Relaxed structures: Nb4CrN5

Films of Nb4CrN5 were cut with (001), (100) or (110) faces. Each has the bulk's composition, and bare surfaces. Indices refer to the conventional cell of the ordered crystal (I4/m). On the cubic axes of the simpler crystal in which Cr and Nb aren't told apart, (001) is of the type {100}, (100) is of the type {310} and (110) is of the type {210}. The in-plane lattice was held at the bulk's, and all atoms relaxed.

Nb4CrN5 (I4/m), spin-polarized, relaxed in r2SCAN:
{"group": "I4/m", "cell": {"a": 6.968, "c": 4.298}, "sites": [["Cr", "2b", 0, 0, 0.5], ["N", "2a", 0, 0, 0], ["N", "8h", 0.1054, 0.2775, 0.5], ["Nb", "8h", 0.0889, 0.3157, 0]]}

The (001) surface of Nb4CrN5 (I4/m), 8.6 Å film, spin-polarized, relaxed in r2SCAN:
40
Lattice="6.9682 0 0 0 6.9682 0 0 0 19.4583" pbc="T T F"
Cr 0 0 6.24
N 4.923 0.709 6.319
N 0.709 2.046 6.319
N 6.259 4.923 6.319
N 2.046 6.259 6.319
N 3.484 3.484 6.532
Nb 2.724 1.343 6.613
Nb 5.625 2.724 6.613
Nb 1.343 4.244 6.613
Nb 4.244 5.625 6.613
Nb 4.841 0.624 8.545
Nb 0.624 2.128 8.545
Nb 6.345 4.841 8.545
Nb 2.128 6.345 8.545
N 0 0 8.681
N 2.777 1.531 8.675
N 5.437 2.777 8.675
Cr 3.484 3.484 8.708
N 1.531 4.191 8.675
N 4.191 5.437 8.675
Cr 0 0 10.75
N 5.015 0.707 10.783
N 0.707 1.953 10.783
N 3.484 3.484 10.777
N 6.262 5.015 10.783
N 1.953 6.262 10.783
Nb 2.86 1.357 10.913
Nb 5.612 2.86 10.913
Nb 1.357 4.108 10.913
Nb 4.108 5.612 10.913
Nb 4.827 0.76 12.845
Nb 0.76 2.141 12.845
Nb 6.208 4.827 12.845
Nb 2.141 6.208 12.845
N 0 0 12.927
N 2.775 1.438 13.14
N 5.53 2.775 13.14
N 1.438 4.193 13.14
N 4.193 5.53 13.14
Cr 3.484 3.484 13.218

The (001) surface of Nb4CrN5 (I4/m), 8.6 Å film, spin-polarized, relaxed in PBEsol:
40
Lattice="6.87 0 0 0 6.87 0 0 0 19.4583" pbc="T T F"
N 4.857 0.661 6.329
N 0.661 2.013 6.329
N 6.209 4.857 6.329
N 2.013 6.209 6.329
N 3.435 3.435 6.367
Cr 0 0 6.57
Nb 2.7 1.382 6.603
Nb 5.488 2.7 6.603
Nb 1.382 4.17 6.603
Nb 4.17 5.488 6.603
Nb 4.846 0.665 8.553
Nb 0.665 2.024 8.553
Cr 3.435 3.435 8.619
Nb 6.205 4.846 8.553
Nb 2.024 6.205 8.553
N 0 0 8.744
N 2.777 1.458 8.664
N 5.412 2.777 8.664
N 1.458 4.093 8.664
N 4.093 5.412 8.664
N 3.435 3.435 10.715
Cr 0 0 10.84
N 4.893 0.658 10.794
N 0.658 1.977 10.794
N 6.212 4.893 10.794
N 1.977 6.212 10.794
Nb 2.77 1.411 10.905
Nb 5.459 2.77 10.905
Nb 1.411 4.1 10.905
Nb 4.1 5.459 10.905
Nb 4.817 0.735 12.856
Nb 0.735 2.053 12.856
Cr 3.435 3.435 12.889
Nb 6.135 4.817 12.856
Nb 2.053 6.135 12.856
N 0 0 13.091
N 2.774 1.422 13.13
N 5.448 2.774 13.13
N 1.422 4.096 13.13
N 4.096 5.448 13.13

The (100) surface of Nb4CrN5 (I4/m), 10.3 Å film, spin-polarized, relaxed in r2SCAN:
30
Lattice="6.9682 0 0 0 4.2979 0 0 0 22.8947" pbc="T T F"
N 6.482 2.149 6.592
Nb 6.554 0 6.81
N 1.606 0 7.18
Nb 1.46 2.149 7.506
Cr 3.531 0 7.686
N 3.509 2.149 7.855
N 5.481 0 8.49
Nb 5.367 2.149 8.645
Nb 0.707 0 9.294
N 0.665 2.149 9.456
Nb 2.879 2.149 9.998
N 2.718 0 10.198
Nb 4.875 0 10.582
N 4.996 2.149 10.805
N 0 0 11.447
Cr 0 2.149 11.447
N 1.972 2.149 12.089
Nb 2.094 0 12.313
N 4.25 0 12.697
Nb 4.089 2.149 12.896
N 6.303 2.149 13.438
Nb 6.261 0 13.601
Nb 1.602 2.149 14.25
N 1.487 0 14.405
N 3.459 2.149 15.04
Cr 3.437 0 15.208
Nb 5.508 2.149 15.388
N 5.362 0 15.715
Nb 0.414 0 16.084
N 0.486 2.149 16.303

The (110) surface of Nb4CrN5 (I4/m), 9.7 Å film, spin-polarized, relaxed in r2SCAN:
20
Lattice="4.2979 0 0 -2.1489 4.9273 0 0 0 21.7499" pbc="T T F"
N 0 0.97 6.498
Nb 2.149 1.017 6.748
N 2.149 3.022 7.394
Nb 0 2.77 7.553
Cr 2.149 4.821 8.287
N 0 4.869 8.413
N 0 1.807 9.393
Nb 2.149 1.998 9.407
Nb 0 3.892 10.294
N 2.149 4.019 10.343
N 2.149 0.909 11.407
Nb 0 1.035 11.456
Nb 2.149 2.929 12.343
N 0 3.121 12.356
N 0 0.059 13.337
Cr 2.149 0.106 13.463
Nb 0 2.157 14.197
N 2.149 1.905 14.356
Nb 2.149 3.91 15.002
N 0 3.957 15.252

The (110) surface of Nb4CrN5 (I4/m), 9.7 Å film, spin-polarized, relaxed in PBEsol:
20
Lattice="4.3056 0 0 -2.1528 4.8578 0 0 0 21.7499" pbc="T T F"
N 0 0.878 6.519
Nb 2.153 0.911 6.76
N 2.153 2.863 7.315
Nb 0 2.707 7.593
Cr 2.153 4.534 8.14
N 0 4.775 8.45
N 0 1.822 9.426
Nb 2.153 1.949 9.439
Nb 0 3.859 10.336
N 2.153 3.957 10.31
N 2.153 0.901 11.44
Nb 0 0.999 11.413
Nb 2.153 2.909 12.311
N 0 3.036 12.324
N 0 0.083 13.3
Cr 2.153 0.324 13.61
Nb 0 2.15 14.157
N 2.153 1.995 14.435
Nb 2.153 3.946 14.989
N 0 3.98 15.231
